Relaxed structures: Ba3Zr2S4Te3

Hydrostatic pressure was applied to Ba3Zr2S4Te3. The atoms and the lattice relaxed at each pressure.

Ba3Zr2S4Te3 (I4mm), at 2 GPa, relaxed in PBE (VASP):
{"group": "I4mm", "cell": {"a": 5.057, "c": 28.894}, "sites": [["Ba", "2a", 0, 0, 0.2], ["Ba", "2a", 0, 0, 0.8281], ["Ba", "2a", 0, 0, 0.9776], ["S", "2a", 0, 0, 0.3104], ["S", "2a", 0, 0, 0.4871], ["S", "4b", 0, 0.5, 0.4045], ["Te", "2a", 0, 0, 0.7151], ["Te", "4b", 0, 0.5, 0.1058], ["Zr", "2a", 0, 0, 0.3929], ["Zr", "2a", 0, 0, 0.5682]]}

Ba3Zr2S4Te3 (I4mm), at 4 GPa, relaxed in PBE (VASP):
{"group": "I4mm", "cell": {"a": 5.001, "c": 28.421}, "sites": [["Ba", "2a", 0, 0, 0.1994], ["Ba", "2a", 0, 0, 0.8278], ["Ba", "2a", 0, 0, 0.9795], ["S", "2a", 0, 0, 0.3086], ["S", "2a", 0, 0, 0.4867], ["S", "4b", 0, 0.5, 0.4046], ["Te", "2a", 0, 0, 0.714], ["Te", "4b", 0, 0.5, 0.1069], ["Zr", "2a", 0, 0, 0.3923], ["Zr", "2a", 0, 0, 0.5686]]}

Ba3Zr2S4Te3 (I4mm), at 6 GPa, relaxed in PBE (VASP):
{"group": "I4mm", "cell": {"a": 4.948, "c": 28.089}, "sites": [["Ba", "2a", 0, 0, 0.1989], ["Ba", "2a", 0, 0, 0.8277], ["Ba", "2a", 0, 0, 0.981], ["S", "2a", 0, 0, 0.3072], ["S", "2a", 0, 0, 0.4862], ["S", "4b", 0, 0.5, 0.4048], ["Te", "2a", 0, 0, 0.7135], ["Te", "4b", 0, 0.5, 0.1078], ["Zr", "2a", 0, 0, 0.3916], ["Zr", "2a", 0, 0, 0.5685]]}
